Relaxed structures: Ge2C3

Sheets with different numbers of (0001) layers were taken from layered Ge2C3, stacked as in the bulk. Each sheet stands free in vacuum, and its atoms and in-plane lattice relaxed.

Ge2C3 (R3m), relaxed in rev-vdW-DF2 (VASP):
{"group": "R3m", "cell": {"a": 2.907, "c": 46.58}, "sites": [["C", "3a", 0, 0, 0.0028], ["C", "3a", 0, 0, 0.217], ["C", "3a", 0, 0, 0.347], ["C", "3a", 0, 0, 0.3797], ["C", "3a", 0, 0, 0.6097], ["C", "3a", 0, 0, 0.7237], ["Ge", "3a", 0, 0, 0.1742], ["Ge", "3a", 0, 0, 0.5678], ["Ge", "3a", 0, 0, 0.768], ["Ge", "3a", 0, 0, 0.9602]]}

A sheet of Ge2C3 (R3m), 1 layer, relaxed in rev-vdW-DF2 (VASP):
10
Lattice="2.9075 0 0 -1.4537 2.518 0 0 0 25.0853" pbc="T T F"
Ge 0 0 6.474
C 0 0 8.47
Ge 1.454 0.839 9.285
C 1.454 0.839 11.234
Ge 0 1.679 12.037
C 0 1.679 14.022
C 0 0 14.526
C 0 0 16.053
C 1.454 0.839 16.548
Ge 1.454 0.839 18.612

A sheet of Ge2C3 (R3m), 2 layers, relaxed in rev-vdW-DF2 (VASP):
20
Lattice="2.9071 0 0 -1.4536 2.5176 0 0 0 40.3963" pbc="T T F"
Ge 0 0 6.407
C 0 0 8.403
Ge 1.454 0.839 9.219
C 1.454 0.839 11.168
Ge 0 1.678 11.971
C 0 1.678 13.956
C 0 0 14.46
C 0 0 15.986
C 1.454 0.839 16.48
Ge 1.454 0.839 18.545
Ge 0 1.678 21.85
C 0 1.678 23.849
Ge 0 0 24.663
C 0 0 26.612
Ge 1.454 0.839 27.415
C 1.454 0.839 29.4
C 0 1.678 29.904
C 0 1.678 31.431
C 0 0 31.925
Ge 0 0 33.989
